Relaxed structures: Na3TaNb2O9

Hydrostatic pressure was applied to Na3TaNb2O9. The atoms and the lattice relaxed at each pressure.

Na3TaNb2O9 (P-3m1), at 5 GPa, relaxed in PBE (VASP):
{"group": "P-3m1", "cell": {"a": 5.576, "c": 6.828}, "sites": [["Na", "1b", 0, 0, 0.5], ["Na", "2d", "1/3", "2/3", 0.8318], ["Nb", "2d", "1/3", "2/3", 0.3335], ["O", "3f", 0, 0.5, 0.5], ["O", "6i", 0.1668, 0.3337, 0.1671], ["Ta", "1a", 0, 0, 0]]}

Na3TaNb2O9 (P-3m1), at 10 GPa, relaxed in PBE (VASP):
{"group": "P-3m1", "cell": {"a": 5.533, "c": 6.777}, "sites": [["Na", "1b", 0, 0, 0.5], ["Na", "2d", "1/3", "2/3", 0.832], ["Nb", "2d", "1/3", "2/3", 0.3336], ["O", "3f", 0, 0.5, 0.5], ["O", "6i", 0.1669, 0.3338, 0.1671], ["Ta", "1a", 0, 0, 0]]}

Na3TaNb2O9 (P-3m1), at 15 GPa, relaxed in PBE (VASP):
{"group": "P-3m1", "cell": {"a": 5.495, "c": 6.729}, "sites": [["Na", "1b", 0, 0, 0.5], ["Na", "2d", "1/3", "2/3", 0.8321], ["Nb", "2d", "1/3", "2/3", 0.3337], ["O", "3f", 0, 0.5, 0.5], ["O", "6i", 0.1669, 0.3339, 0.1672], ["Ta", "1a", 0, 0, 0]]}
